Computed properties of Ta4VSi (Amm2)

This crystal was modelled from V5Si (Cmmm) by replacing 80% of the V by Ta in an ordered pattern.

How was it computed?
r2SCAN: meta-GGA DFT (VASP), gave the structure
PBEsol: plane-wave DFT (GPAW), relaxed for itself
PET-OMat-S: machine-learned potential, relaxed for itself

Computing times, on virtual CPUs of a shared Intel Xeon server
Method | k-points | One run
r2SCAN (VASP) | 9×9×12 | not given
r2SCAN (GPAW) | 9×9×12 | 6.1 min on 8 CPUs
PBEsol (GPAW) | 9×9×12 | 2.9 min on 6 CPUs
PET-OMat-S | n/a | under 1 s on 1 CPU
One run is the wall time to compute the 6-atom cell from scratch, at fixed geometry with those k-points, plus any analysis of its bands, orbitals and charges, which differs between methods.

The density of states is a broadened average over interpolated bands, and can be 20% or more from the value at the Fermi level itself.

Where are the atoms?
The crystal is orthorhombic (Amm2). Its primitive cell in POSCAR format:
Ta4VSi
1.0
5.5573 4.1619 0
-6.943 0.0052 0
0 0 3.4135
Si Ta V
1 4 1
Direct
0.4976 0.5024 0.5
0.0068 0.9932 0
0.6625 0.3375 0
0.3329 0.6671 0
0.8393 0.1607 0.5
0.1609 0.8391 0.5

What does the calculation predict?
Method | Formation energy (eV/atom) | Volume per atom (Å³) | Bulk modulus (GPa) | Density of states within 0.4 eV of E_F (states/eV per atom)
r2SCAN | −0.158 | 16.46 | n/a | 0.83
PBEsol | −0.154 | 16.16 | n/a | 0.92
PET-OMat-S | −0.137 | 16.61 | 185 | n/a

It has no band gap in r2SCAN, and the states at the Fermi level are mainly Ta d and V d.

What is known of its stability?
At 0 K, PET-OMat-S finds no imaginary vibration in a supercell of 12 atoms. Its r2SCAN energy of mixing from V5Si and Ta5Si in the Cmmm structure is +21 meV/atom.